Relaxed structures: Ga3B5N4As4

One point defect at a time was put into Ga3B5N4As4: As-on-Ga antisite (next to 2 N); As-on-Ga antisite (next to 1 N); Ga-on-As antisite (site 4 of 4). The perfect cell has 32 atoms. Its lattice was held, and the atoms relaxed.

Ga3B5N4As4 (Cm), relaxed in r2SCAN:
{"group": "Cm", "cell": {"a": 20.831, "b": 2.973, "c": 6.548, "beta": 102.09}, "sites": [["As", "2a", 0.0277, 0, 0.4126], ["As", "2a", 0.0332, 0.5, 0.8999], ["As", "2a", 0.1652, 0.5, 0.321], ["As", "2a", 0.4036, 0, 0.0744], ["B", "2a", 0.0011, 0.5, 0.196], ["B", "2a", 0.1318, 0, 0.5059], ["B", "2a", 0.2492, 0, 0.8111], ["B", "2a", 0.3748, 0, 0.7404], ["B", "2a", 0.4757, 0.5, 0.6989], ["Ga", "2a", 0.1561, 0.5, 0.9096], ["Ga", "2a", 0.2806, 0.5, 0.4832], ["Ga", "2a", 0.3219, 0.5, 0.1824], ["N", "2a", 0.169, 0, 0.7212], ["N", "2a", 0.2545, 0.5, 0.9365], ["N", "2a", 0.2996, 0, 0.6707], ["N", "2a", 0.4065, 0.5, 0.6862]]}

Ga3B5N4As4 (Cm), relaxed in PBEsol:
{"group": "Cm", "cell": {"a": 20.789, "b": 2.946, "c": 6.543, "beta": 102.09}, "sites": [["As", "2a", 0.0279, 0, 0.4167], ["As", "2a", 0.0333, 0.5, 0.8998], ["As", "2a", 0.164, 0.5, 0.3198], ["As", "2a", 0.4041, 0, 0.0714], ["B", "2a", 0.0016, 0.5, 0.1955], ["B", "2a", 0.1315, 0, 0.5075], ["B", "2a", 0.2495, 0, 0.8134], ["B", "2a", 0.3752, 0, 0.7364], ["B", "2a", 0.4757, 0.5, 0.6957], ["Ga", "2a", 0.156, 0.5, 0.9114], ["Ga", "2a", 0.2794, 0.5, 0.4827], ["Ga", "2a", 0.3223, 0.5, 0.1851], ["N", "2a", 0.1696, 0, 0.7213], ["N", "2a", 0.2548, 0.5, 0.9377], ["N", "2a", 0.2996, 0, 0.672], ["N", "2a", 0.4062, 0.5, 0.6835]]}

Ga3B5N4As4 (Cm), relaxed in r2SCAN+rVV10:
{"group": "Cm", "cell": {"a": 20.803, "b": 2.96, "c": 6.53, "beta": 102.07}, "sites": [["As", "2a", 0.0966, 0.5, 0.9263], ["As", "2a", 0.335, 0, 0.6792], ["As", "2a", 0.4668, 0, 0.1011], ["As", "2a", 0.4723, 0.5, 0.5858], ["B", "2a", 0.0245, 0, 0.3034], ["B", "2a", 0.1253, 0.5, 0.2611], ["B", "2a", 0.2507, 0.5, 0.1875], ["B", "2a", 0.3683, 0.5, 0.4933], ["B", "2a", 0.499, 0, 0.8059], ["Ga", "2a", 0.1779, 0, 0.816], ["Ga", "2a", 0.2198, 0, 0.517], ["Ga", "2a", 0.3439, 0, 0.0886], ["N", "2a", 0.0938, 0, 0.3159], ["N", "2a", 0.2006, 0.5, 0.3289], ["N", "2a", 0.2454, 0, 0.0621], ["N", "2a", 0.331, 0.5, 0.2778]]}

A neutral As-on-Ga antisite (next to 2 N) in Ga3B5N4As4 (Cm), 32-atom cell, relaxed in r2SCAN (doubtful: the result may have an error that comes from the set-up or the analysis):
32
Lattice="0 5.9456 0 1.9597 0 -6.248 -9.065 -1.4864 -5.1294" pbc="T T T"
As -5.515 0.004 -9.893
As -5.515 2.972 -9.894
Ga -4.271 1.488 -8.473
Ga -4.29 4.461 -8.512
B -8.099 1.484 -6.652
B -8.099 4.463 -6.731
Ga -4.052 1.485 -6.175
N -6.764 1.491 -6.097
N -6.757 4.457 -6.142
As -4.028 4.459 -6.106
As -1.668 1.482 -5.931
As -1.612 4.459 -5.869
B -6.332 -0.027 -5.471
B -6.331 2.998 -5.476
N -4.754 -0.045 -5.154
N -4.752 3.017 -5.155
B 1.533 1.483 -5.025
B 1.528 4.465 -5.016
B -1.437 0.026 -4.48
B -1.437 2.945 -4.49
As 0.626 0.005 -3.958
As 0.628 2.97 -3.979
B -4.111 0.03 -3.699
B -4.11 2.941 -3.702
N -2.525 0.013 -3.464
N -2.523 2.958 -3.47
N -4.506 1.487 -3.064
N -4.481 4.458 -2.95
Ga -2.568 4.456 -2.202
Ga -2.585 1.488 -2.141
As -0.351 1.482 -0.965
As -0.362 4.466 -0.955

A neutral As-on-Ga antisite (next to 2 N) in Ga3B5N4As4 (Cm), 32-atom cell, relaxed in PBEsol (doubtful: the result may have an error that comes from the set-up or the analysis):
32
Lattice="0 5.8929 0 1.9587 0 -6.2425 -9.0457 -1.4732 -5.1202" pbc="T T T"
As -5.507 0.006 -9.915
As -5.508 2.939 -9.918
Ga -4.292 4.417 -8.498
Ga -4.264 1.475 -8.444
B -8.07 1.47 -6.686
B -8.069 4.425 -6.749
Ga -4.017 1.473 -6.154
N -6.726 4.418 -6.152
N -6.733 1.476 -6.111
As -4.003 4.421 -6.117
As -1.631 1.47 -5.916
As -1.582 4.419 -5.87
B -6.308 -0.019 -5.495
B -6.306 2.966 -5.5
N -4.748 -0.041 -5.136
N -4.747 2.989 -5.138
B 1.521 1.47 -5.02
B 1.516 4.423 -5.011
B -1.426 0.023 -4.438
B -1.425 2.921 -4.446
As 0.621 0.003 -3.921
As 0.624 2.944 -3.934
B -4.118 0.017 -3.689
B -4.117 2.929 -3.691
N -2.528 0.009 -3.464
N -2.526 2.937 -3.469
N -4.503 1.474 -3.049
N -4.48 4.419 -2.95
Ga -2.575 4.417 -2.167
Ga -2.599 1.475 -2.121
As -0.356 1.47 -0.96
As -0.363 4.425 -0.948

A neutral As-on-Ga antisite (next to 2 N) in Ga3B5N4As4 (Cm), 32-atom cell, relaxed in r2SCAN+rVV10 (doubtful: the result may have an error that comes from the set-up or the analysis):
32
Lattice="0 5.9201 0 1.9543 0 -6.2303 -9.0547 -1.48 -5.1194" pbc="T T T"
As -5.512 0.004 -9.874
As -5.513 2.96 -9.875
Ga -4.296 4.443 -8.486
Ga -4.275 1.482 -8.448
B -8.088 1.478 -6.66
B -8.089 4.444 -6.732
Ga -4.043 1.478 -6.159
N -6.75 1.484 -6.099
N -6.744 4.438 -6.143
As -4.02 4.439 -6.095
As -1.663 1.477 -5.916
As -1.609 4.44 -5.858
B -6.323 -0.025 -5.473
B -6.323 2.982 -5.477
N -4.748 -0.045 -5.141
N -4.747 3.003 -5.142
B 1.528 1.477 -5.01
B 1.522 4.445 -5.001
B -1.433 0.025 -4.457
B -1.432 2.933 -4.466
As 0.624 2.957 -3.954
As 0.622 0.004 -3.937
B -4.111 0.027 -3.686
B -4.111 2.932 -3.688
N -2.524 0.012 -3.452
N -2.522 2.947 -3.457
N -4.505 1.48 -3.051
N -4.481 4.439 -2.94
Ga -2.57 4.437 -2.182
Ga -2.586 1.482 -2.127
As -0.352 1.476 -0.965
As -0.364 4.446 -0.954

A neutral As-on-Ga antisite (next to 1 N) in Ga3B5N4As4 (Cm), 32-atom cell, relaxed in r2SCAN (doubtful: the result may have an error that comes from the set-up or the analysis):
32
Lattice="0 5.9456 0 1.9597 0 -6.248 -9.065 -1.4864 -5.1294" pbc="T T T"
As -5.52 0.018 -9.938
As -5.5 3.04 -9.923
Ga -4.281 1.571 -8.509
As -4.28 4.595 -8.388
B -8.106 1.49 -6.654
B -8.061 4.44 -6.735
Ga -4.059 1.438 -6.21
N -6.706 4.441 -6.176
N -6.776 1.486 -6.074
Ga -3.965 4.446 -5.954
As -1.662 1.462 -5.946
As -1.607 4.428 -5.938
B -6.271 -0.049 -5.506
B -6.283 2.959 -5.487
N -4.78 0.001 -5.138
N -4.76 2.944 -5.119
B 1.523 1.475 -5.002
B 1.527 4.469 -5.012
B -1.439 -0.008 -4.49
B -1.425 2.955 -4.513
As 0.63 2.972 -3.955
As 0.619 -0.006 -3.945
B -4.024 2.576 -3.891
B -4.19 0.086 -3.674
N -2.535 -0.01 -3.483
N -2.573 2.919 -3.518
N -4.492 1.501 -3.042
N -4.596 4.869 -2.776
Ga -2.696 4.436 -2.212
Ga -2.547 1.45 -2.127
As -0.318 1.467 -0.966
As -0.367 4.461 -0.987

A neutral As-on-Ga antisite (next to 1 N) in Ga3B5N4As4 (Cm), 32-atom cell, relaxed in PBEsol (doubtful: the result may have an error that comes from the set-up or the analysis):
32
Lattice="0 5.8929 0 1.9587 0 -6.2425 -9.0457 -1.4732 -5.1202" pbc="T T T"
As -5.504 -0.102 -9.971
As -5.514 3.043 -9.985
Ga -4.32 1.481 -8.494
As -4.215 4.411 -8.327
B -8.023 4.424 -6.795
B -8.073 1.467 -6.691
Ga -4.051 1.474 -6.182
N -6.661 4.421 -6.24
N -6.75 1.47 -6.088
Ga -3.91 4.422 -5.954
As -1.651 1.475 -5.928
As -1.55 4.418 -5.92
B -6.246 -0.029 -5.554
B -6.247 2.977 -5.555
N -4.762 0.01 -5.131
N -4.763 2.94 -5.133
B 1.511 1.465 -4.981
B 1.499 4.425 -4.985
B -1.439 0.016 -4.428
B -1.42 2.93 -4.423
As 0.599 0.003 -3.898
As 0.629 2.942 -3.89
B -4.157 0.081 -3.72
B -4.156 2.87 -3.722
N -2.557 0.002 -3.475
N -2.548 2.945 -3.478
N -4.507 1.477 -3.008
N -4.536 4.417 -2.96
Ga -2.586 4.419 -2.155
Ga -2.627 1.476 -2.112
As -0.359 1.458 -0.941
As -0.349 4.433 -0.949

A neutral As-on-Ga antisite (next to 1 N) in Ga3B5N4As4 (Cm), 32-atom cell, relaxed in r2SCAN+rVV10 (doubtful: the result may have an error that comes from the set-up or the analysis):
32
Lattice="0 5.9201 0 1.9543 0 -6.2303 -9.0547 -1.48 -5.1194" pbc="T T T"
As -5.516 -0.009 -9.915
As -5.505 3.045 -9.913
Ga -4.298 1.568 -8.496
As -4.27 4.563 -8.345
B -8.097 1.481 -6.659
B -8.051 4.42 -6.742
Ga -4.056 1.436 -6.202
N -6.689 4.421 -6.186
N -6.764 1.476 -6.071
As -1.662 1.457 -5.935
Ga -3.948 4.431 -5.931
As -1.595 4.41 -5.92
B -6.261 -0.047 -5.511
B -6.272 2.951 -5.495
N -4.774 0.006 -5.124
N -4.756 2.935 -5.108
B 1.518 1.468 -4.982
B 1.516 4.447 -4.997
B -1.437 -0.004 -4.466
B -1.421 2.94 -4.488
As 0.611 -0.007 -3.923
B -4.028 2.577 -3.872
As 0.626 2.956 -3.927
B -4.19 0.086 -3.662
N -2.536 -0.006 -3.47
N -2.572 2.908 -3.505
N -4.495 1.498 -3.026
N -4.588 4.831 -2.774
Ga -2.689 4.416 -2.198
Ga -2.551 1.446 -2.111
As -0.32 1.459 -0.962
As -0.369 4.441 -0.985

A neutral Ga-on-As antisite (site 4 of 4) in Ga3B5N4As4 (Cm), 32-atom cell, relaxed in r2SCAN (doubtful: the result may have an error that comes from the set-up or the analysis):
32
Lattice="0 5.9456 0 1.9597 0 -6.248 -9.065 -1.4864 -5.1294" pbc="T T T"
B -7.499 2.992 -10.112
Ga -5.655 -0.226 -9.965
As -5.475 3.018 -9.847
Ga -4.262 1.32 -8.515
Ga -4.157 4.528 -8.417
B -8.094 -1.257 -6.769
B -8.086 1.559 -6.695
Ga -3.949 1.465 -6.199
N -6.873 -1.055 -6.117
Ga -4.139 4.375 -6.109
N -6.762 1.478 -6.039
As -1.601 1.473 -5.924
As -1.689 4.415 -5.941
B -6.156 0.113 -5.744
N -4.747 0.002 -5.191
B -6.223 2.583 -5.21
B 1.432 1.514 -5.069
N -4.786 2.853 -5.105
B -1.43 -0.032 -4.453
B -1.407 2.969 -4.422
As 0.621 0.028 -3.964
As 0.664 2.993 -3.919
B -4.117 0.005 -3.768
B -4.111 2.933 -3.716
N -2.512 -0.02 -3.49
N -2.509 2.956 -3.472
N -4.466 1.441 -3.016
N -4.455 4.43 -3.032
Ga -2.647 1.465 -2.173
Ga -2.627 4.448 -2.16
As -0.502 1.622 -0.938
As -0.363 4.551 -0.928

A neutral Ga-on-As antisite (site 4 of 4) in Ga3B5N4As4 (Cm), 32-atom cell, relaxed in PBEsol (doubtful: the result may have an error that comes from the set-up or the analysis):
32
Lattice="0 5.8929 0 1.9587 0 -6.2425 -9.0457 -1.4732 -5.1202" pbc="T T T"
Ga -5.643 -0.19 -9.976
As -5.469 2.985 -9.851
Ga -4.255 1.32 -8.492
Ga -4.167 4.493 -8.409
B -8.076 -1.272 -6.762
B -8.062 1.528 -6.712
Ga -3.924 1.457 -6.177
N -6.848 -1.094 -6.09
Ga -4.096 4.34 -6.104
N -6.745 1.461 -6.046
As -1.565 1.461 -5.912
As -1.655 4.379 -5.933
B -6.138 0.1 -5.726
N -4.733 0 -5.174
B -6.222 2.614 -5.244
B 1.413 1.498 -5.079
N -4.775 2.841 -5.095
B 1.561 4.436 -4.984
B -1.421 -0.032 -4.439
B -1.401 2.945 -4.408
As 0.62 0.024 -3.94
As 0.655 2.964 -3.899
B -4.114 -0.006 -3.751
B -4.113 2.913 -3.704
N -2.514 -0.022 -3.492
N -2.512 2.934 -3.475
N -4.462 1.437 -3.009
N -4.453 4.4 -3.023
Ga -2.645 1.452 -2.164
Ga -2.618 4.409 -2.142
As -0.505 1.595 -0.941
As -0.364 4.503 -0.927

A neutral Ga-on-As antisite (site 4 of 4) in Ga3B5N4As4 (Cm), 32-atom cell, relaxed in r2SCAN+rVV10 (doubtful: the result may have an error that comes from the set-up or the analysis):
32
Lattice="0 5.9201 0 1.9543 0 -6.2303 -9.0547 -1.48 -5.1194" pbc="T T T"
B -7.494 2.979 -10.092
Ga -5.648 -0.211 -9.943
As -5.475 3.006 -9.823
Ga -4.265 1.318 -8.488
Ga -4.163 4.511 -8.395
B -8.081 -1.26 -6.769
B -8.075 1.549 -6.697
Ga -3.944 1.461 -6.179
N -6.856 -1.067 -6.113
Ga -4.13 4.357 -6.095
N -6.755 1.473 -6.034
As -1.6 1.466 -5.91
As -1.686 4.397 -5.927
B -6.149 0.107 -5.734
N -4.743 0.001 -5.175
B -6.221 2.587 -5.208
B 1.43 1.506 -5.059
N -4.781 2.845 -5.091
B -1.427 -0.031 -4.437
B -1.405 2.957 -4.406
As 0.62 0.028 -3.949
As 0.661 2.98 -3.905
B -4.116 0.002 -3.753
B -4.112 2.922 -3.701
N -2.512 -0.02 -3.478
N -2.509 2.944 -3.459
N -4.465 1.438 -3.003
N -4.454 4.413 -3.019
Ga -2.647 1.459 -2.16
Ga -2.626 4.429 -2.145
As -0.501 1.61 -0.941
As -0.366 4.53 -0.93
